Relaxed structures: SiAsI

In SiAsI, every As atom was replaced by P, Sb or Bi. Each began in the structure of SiAsI, and the atoms and the lattice relaxed within its symmetry.

SiPI (P3m1), held on the lattice of SiAsI, relaxed in rev-vdW-DF2 (VASP):
{"group": "P3m1", "cell": {"a": 3.757, "c": 6.233}, "sites": [["I", "1c", "2/3", "1/3", 0.2779], ["P", "1a", 0, 0, 0.7818], ["Si", "1b", "1/3", "2/3", 0.9403]]}
